Relaxed structures: YI3

One point defect at a time was put into a sheet of YI3: I vacancy (2-fold site); Y vacancy. The perfect cell has 32 atoms. Its lattice was held, and the atoms relaxed.

A neutral I vacancy (2-fold site) in a sheet of YI3, 32-atom cell, spin-polarized, relaxed in PBEsol:
31
Lattice="-8.2298 9.7246 0 -8.2298 -9.7246 0 0 0 17.9101" pbc="T T F"
I -12.274 -2.431 6.639
I -4.186 -2.431 6.639
I -8.23 7.293 6.601
I -10.203 -5.428 7.532
I -6.256 -5.428 7.532
I -10.203 0.566 7.532
I -6.256 0.566 7.532
I -14.386 0.701 7.489
I -2.073 0.701 7.489
I -10.303 4.161 7.489
I -6.156 4.161 7.489
Y -14.38 -2.431 8.804
Y -2.08 -2.431 8.804
Y -10.246 -2.431 8.933
Y -6.213 -2.431 8.933
Y -8.23 -7.267 9.077
Y -12.345 2.431 9.055
Y -8.23 2.405 9.077
Y -4.115 2.431 9.055
I -8.23 5.514 10.328
I -8.23 9.073 10.328
I -12.356 -4.216 10.378
I -4.104 -4.216 10.378
I -12.356 -0.646 10.378
I -4.104 -0.646 10.378
I -8.23 -4.215 10.493
I -8.23 -0.647 10.493
I -14.39 2.427 11.274
I -10.299 2.435 11.274
I -6.16 2.435 11.274
I -2.069 2.427 11.274

A neutral Y vacancy in a sheet of YI3, 32-atom cell, spin-polarized, relaxed in PBEsol:
31
Lattice="-8.2298 9.7246 0 -8.2298 -9.7246 0 0 0 17.9101" pbc="T T F"
I -3.842 -2.536 6.269
I -8.153 7.294 6.537
I -12.267 -2.385 6.684
I -8.094 -2.388 6.864
I -6.247 4.093 7.392
I -10.219 -5.464 7.458
I -14.494 0.663 7.454
I -10.17 0.682 7.497
I -2.181 0.689 7.605
I -10.359 4.18 7.582
I -6.11 -5.488 7.655
I -6.011 0.572 7.904
Y -2.108 -2.477 8.606
Y -14.399 -2.365 8.784
Y -10.136 -2.37 8.941
Y -12.422 2.31 8.979
Y -4.101 2.677 9.047
Y -8.259 -7.187 9.111
Y -8.236 2.413 9.218
I -4.861 -1.539 9.869
I -12.371 -4.148 10.335
I -8.144 5.515 10.274
I -8.322 9.044 10.321
I -12.403 -0.584 10.357
I -8.355 -4.215 10.543
I -8.517 -0.449 10.694
I -3.681 -3.922 10.917
I -6.166 -7.241 11.267
I -2.159 2.332 11.279
I -6.09 2.45 11.336
I -10.474 2.717 11.304
